Relaxed structures: LaAlGe

In LaAlGe, one La atom in 12 (site 1 of 2) was replaced by Sr, Zr or Hf. All runs used one cell of 36 atoms, in which the atoms and the lattice relaxed.

LaAlGe (P63/mmc), relaxed in vdW-DF3-opt2 (Quantum ESPRESSO):
{"group": "P6_3/mmc", "cell": {"a": 4.281, "c": 17.592}, "sites": [["Al", "4f", "1/3", "2/3", 0.6303], ["Ge", "4f", "1/3", "2/3", 0.1203], ["La", "2a", 0, 0, 0], ["La", "2b", 0, 0, 0.25]]}

LaAlGe (P63/mmc), relaxed in HSE06 (our DFT code):
{"group": "P6_3/mmc", "cell": {"a": 4.28, "c": 17.729}, "sites": [["Al", "4f", "1/3", "2/3", 0.6295], ["Ge", "4f", "1/3", "2/3", 0.1211], ["La", "2a", 0, 0, 0], ["La", "2b", 0, 0, 0.25]]}

LaAlGe (P63/mmc), relaxed in optB88-vdW (CP2K):
{"group": "P6_3/mmc", "cell": {"a": 4.318, "c": 17.936}, "sites": [["Al", "4f", "1/3", "2/3", 0.6301], ["Ge", "4f", "1/3", "2/3", 0.1202], ["La", "2a", 0, 0, 0], ["La", "2b", 0, 0, 0.25]]}

Sr substituting for La (site 1 of 2) in LaAlGe (P63/mmc), 1 in 12, relaxed in r2SCAN (our DFT code):
{"group": "P-31m", "cell": {"a": 7.402, "c": 18.066}, "sites": [["Al", "6k", 0, 0.3334, 0.3719], ["Al", "6k", 0, 0.3336, 0.1332], ["Ge", "6k", 0, 0.3333, 0.6212], ["Ge", "6k", 0, 0.3343, 0.8809], ["La", "1b", 0, 0, 0.5], ["La", "2c", "1/3", "2/3", 0], ["La", "2d", "1/3", "2/3", 0.5], ["La", "2e", 0, 0, 0.2521], ["La", "4h", "1/3", "2/3", 0.2513], ["Sr", "1a", 0, 0, 0]]}

Sr substituting for La (site 1 of 2) in LaAlGe (P63/mmc), 1 in 12, relaxed in PBEsol (our DFT code):
{"group": "P-31m", "cell": {"a": 7.391, "c": 17.495}, "sites": [["Al", "6k", 0, 0.3334, 0.3721], ["Al", "6k", 0, 0.3336, 0.1334], ["Ge", "6k", 0, 0.3332, 0.6215], ["Ge", "6k", 0, 0.3343, 0.8806], ["La", "1b", 0, 0, 0.5], ["La", "2c", "1/3", "2/3", 0], ["La", "2d", "1/3", "2/3", 0.5], ["La", "2e", 0, 0, 0.2522], ["La", "4h", "1/3", "2/3", 0.2514], ["Sr", "1a", 0, 0, 0]]}

Sr substituting for La (site 1 of 2) in LaAlGe (P63/mmc), 1 in 12, relaxed in vdW-DF3-opt2 (Quantum ESPRESSO):
{"group": "P-31m", "cell": {"a": 7.406, "c": 17.717}, "sites": [["Al", "6k", 0, 0.3334, 0.1346], ["Al", "6k", 0, 0.3334, 0.3725], ["Ge", "6k", 0, 0.3332, 0.6218], ["Ge", "6k", 0, 0.3343, 0.8821], ["La", "1b", 0, 0, 0.5], ["La", "2c", "1/3", "2/3", 0], ["La", "2d", "1/3", "2/3", 0.5], ["La", "2e", 0, 0, 0.2524], ["La", "4h", "1/3", "2/3", 0.2515], ["Sr", "1a", 0, 0, 0]]}

Sr substituting for La (site 1 of 2) in LaAlGe (P63/mmc), 1 in 12, relaxed in r2SCAN+SOC (our DFT code):
{"group": "P-31m", "cell": {"a": 7.403, "c": 18.06}, "sites": [["Al", "6k", 0, 0.3334, 0.3719], ["Al", "6k", 0, 0.3336, 0.1332], ["Ge", "6k", 0, 0.3333, 0.6212], ["Ge", "6k", 0, 0.3343, 0.8809], ["La", "1b", 0, 0, 0.5], ["La", "2c", "1/3", "2/3", 0], ["La", "2d", "1/3", "2/3", 0.5], ["La", "2e", 0, 0, 0.2522], ["La", "4h", "1/3", "2/3", 0.2514], ["Sr", "1a", 0, 0, 0]]}

Sr substituting for La (site 1 of 2) in LaAlGe (P63/mmc), 1 in 12, relaxed in HSE06 (our DFT code):
{"group": "P-31m", "cell": {"a": 7.399, "c": 17.878}, "sites": [["Al", "6k", 0, 0.3333, 0.3732], ["Al", "6k", 0, 0.3335, 0.134], ["Ge", "6k", 0, 0.3333, 0.6223], ["Ge", "6k", 0, 0.3343, 0.8813], ["La", "1b", 0, 0, 0.5], ["La", "2c", "1/3", "2/3", 0], ["La", "2d", "1/3", "2/3", 0.5], ["La", "2e", 0, 0, 0.2525], ["La", "4h", "1/3", "2/3", 0.2516], ["Sr", "1a", 0, 0, 0]]}

Zr substituting for La (site 1 of 2) in LaAlGe (P63/mmc), 1 in 12, relaxed in r2SCAN (our DFT code):
{"group": "P-31m", "cell": {"a": 7.401, "c": 17.623}, "sites": [["Al", "6k", 0, 0.3239, 0.112], ["Al", "6k", 0, 0.3337, 0.3629], ["Ge", "6k", 0, 0.333, 0.6193], ["Ge", "6k", 0, 0.3369, 0.8761], ["La", "1b", 0, 0, 0.5], ["La", "2c", "1/3", "2/3", 0], ["La", "2d", "1/3", "2/3", 0.5], ["La", "2e", 0, 0, 0.244], ["La", "4h", "1/3", "2/3", 0.2432], ["Zr", "1a", 0, 0, 0]]}

Zr substituting for La (site 1 of 2) in LaAlGe (P63/mmc), 1 in 12, relaxed in PBEsol (our DFT code):
{"group": "P-31m", "cell": {"a": 7.392, "c": 17.049}, "sites": [["Al", "6k", 0, 0.3264, 0.1142], ["Al", "6k", 0, 0.3337, 0.3634], ["Ge", "6k", 0, 0.3329, 0.6203], ["Ge", "6k", 0, 0.3344, 0.8782], ["La", "1b", 0, 0, 0.5], ["La", "2c", "1/3", "2/3", 0], ["La", "2d", "1/3", "2/3", 0.5], ["La", "2e", 0, 0, 0.2438], ["La", "4h", "1/3", "2/3", 0.243], ["Zr", "1a", 0, 0, 0]]}

Zr substituting for La (site 1 of 2) in LaAlGe (P63/mmc), 1 in 12, relaxed in vdW-DF3-opt2 (Quantum ESPRESSO):
{"group": "P-31m", "cell": {"a": 7.402, "c": 17.338}, "sites": [["Al", "6k", 0, 0.3233, 0.1109], ["Al", "6k", 0, 0.3337, 0.3619], ["Ge", "6k", 0, 0.333, 0.6181], ["Ge", "6k", 0, 0.3376, 0.8743], ["La", "1b", 0, 0, 0.5], ["La", "2c", "1/3", "2/3", 0], ["La", "2d", "1/3", "2/3", 0.5], ["La", "2e", 0, 0, 0.2441], ["La", "4h", "1/3", "2/3", 0.2434], ["Zr", "1a", 0, 0, 0]]}

Zr substituting for La (site 1 of 2) in LaAlGe (P63/mmc), 1 in 12, relaxed in r2SCAN+SOC (our DFT code):
{"group": "P-31m", "cell": {"a": 7.4, "c": 17.628}, "sites": [["Al", "6k", 0, 0.3239, 0.1121], ["Al", "6k", 0, 0.3337, 0.3632], ["Ge", "6k", 0, 0.333, 0.6194], ["Ge", "6k", 0, 0.3369, 0.876], ["La", "1b", 0, 0, 0.5], ["La", "2c", "1/3", "2/3", 0], ["La", "2d", "1/3", "2/3", 0.5], ["La", "2e", 0, 0, 0.2441], ["La", "4h", "1/3", "2/3", 0.2433], ["Zr", "1a", 0, 0, 0]]}

Zr substituting for La (site 1 of 2) in LaAlGe (P63/mmc), 1 in 12, relaxed in HSE06 (our DFT code):
{"group": "P-31m", "cell": {"a": 7.399, "c": 17.439}, "sites": [["Al", "6k", 0, 0.3247, 0.1121], ["Al", "6k", 0, 0.3336, 0.3629], ["Ge", "6k", 0, 0.333, 0.6196], ["Ge", "6k", 0, 0.3362, 0.8763], ["La", "1b", 0, 0, 0.5], ["La", "2c", "1/3", "2/3", 0], ["La", "2d", "1/3", "2/3", 0.5], ["La", "2e", 0, 0, 0.244], ["La", "4h", "1/3", "2/3", 0.2432], ["Zr", "1a", 0, 0, 0]]}

Hf substituting for La (site 1 of 2) in LaAlGe (P63/mmc), 1 in 12, relaxed in r2SCAN (our DFT code):
{"group": "P-31m", "cell": {"a": 7.396, "c": 17.634}, "sites": [["Al", "6k", 0, 0.3215, 0.1098], ["Al", "6k", 0, 0.3338, 0.3625], ["Ge", "6k", 0, 0.3329, 0.619], ["Ge", "6k", 0, 0.3386, 0.8749], ["Hf", "1a", 0, 0, 0], ["La", "1b", 0, 0, 0.5], ["La", "2c", "1/3", "2/3", 0], ["La", "2d", "1/3", "2/3", 0.5], ["La", "2e", 0, 0, 0.244], ["La", "4h", "1/3", "2/3", 0.2429]]}

Hf substituting for La (site 1 of 2) in LaAlGe (P63/mmc), 1 in 12, relaxed in PBEsol (our DFT code):
{"group": "P-31m", "cell": {"a": 7.391, "c": 17.033}, "sites": [["Al", "6k", 0, 0.325, 0.1125], ["Al", "6k", 0, 0.3339, 0.363], ["Ge", "6k", 0, 0.3328, 0.6203], ["Ge", "6k", 0, 0.3351, 0.8778], ["Hf", "1a", 0, 0, 0], ["La", "1b", 0, 0, 0.5], ["La", "2c", "1/3", "2/3", 0], ["La", "2d", "1/3", "2/3", 0.5], ["La", "2e", 0, 0, 0.2436], ["La", "4h", "1/3", "2/3", 0.2426]]}

Hf substituting for La (site 1 of 2) in LaAlGe (P63/mmc), 1 in 12, relaxed in vdW-DF3-opt2 (Quantum ESPRESSO):
{"group": "P-31m", "cell": {"a": 7.394, "c": 17.374}, "sites": [["Al", "6k", 0, 0.3204, 0.1088], ["Al", "6k", 0, 0.3338, 0.3616], ["Ge", "6k", 0, 0.3328, 0.6175], ["Ge", "6k", 0, 0.3399, 0.8725], ["Hf", "1a", 0, 0, 0], ["La", "1b", 0, 0, 0.5], ["La", "2c", "1/3", "2/3", 0], ["La", "2d", "1/3", "2/3", 0.5], ["La", "2e", 0, 0, 0.2445], ["La", "4h", "1/3", "2/3", 0.2435]]}

Hf substituting for La (site 1 of 2) in LaAlGe (P63/mmc), 1 in 12, relaxed in r2SCAN+SOC (our DFT code):
{"group": "P-31m", "cell": {"a": 7.394, "c": 17.644}, "sites": [["Al", "6k", 0, 0.3212, 0.1097], ["Al", "6k", 0, 0.3338, 0.3625], ["Ge", "6k", 0, 0.3329, 0.6189], ["Ge", "6k", 0, 0.3389, 0.8746], ["Hf", "1a", 0, 0, 0], ["La", "1b", 0, 0, 0.5], ["La", "2c", "1/3", "2/3", 0], ["La", "2d", "1/3", "2/3", 0.5], ["La", "2e", 0, 0, 0.2441], ["La", "4h", "1/3", "2/3", 0.243]]}

Hf substituting for La (site 1 of 2) in LaAlGe (P63/mmc), 1 in 12, relaxed in HSE06 (our DFT code):
{"group": "P-31m", "cell": {"a": 7.396, "c": 17.44}, "sites": [["Al", "6k", 0, 0.3235, 0.1107], ["Al", "6k", 0, 0.3338, 0.3624], ["Ge", "6k", 0, 0.3328, 0.6193], ["Ge", "6k", 0, 0.3369, 0.8755], ["Hf", "1a", 0, 0, 0], ["La", "1b", 0, 0, 0.5], ["La", "2c", "1/3", "2/3", 0], ["La", "2d", "1/3", "2/3", 0.5], ["La", "2e", 0, 0, 0.2442], ["La", "4h", "1/3", "2/3", 0.243]]}

Hf substituting for La (site 1 of 2) in LaAlGe (P63/mmc), 1 in 12, relaxed in optB88-vdW (CP2K):
{"group": "P-31m", "cell": {"a": 7.427, "c": 17.998}, "sites": [["Al", "6k", 0, 0.3147, 0.1042], ["Al", "6k", 0, 0.3333, 0.36], ["Ge", "6k", 0, 0.3333, 0.6141], ["Ge", "6k", 0, 0.3447, 0.8662], ["Hf", "1a", 0, 0, 0], ["La", "1b", 0, 0, 0.5], ["La", "2c", "1/3", "2/3", 0], ["La", "2d", "1/3", "2/3", 0.5], ["La", "2e", 0, 0, 0.2458], ["La", "4h", "1/3", "2/3", 0.2455]]}
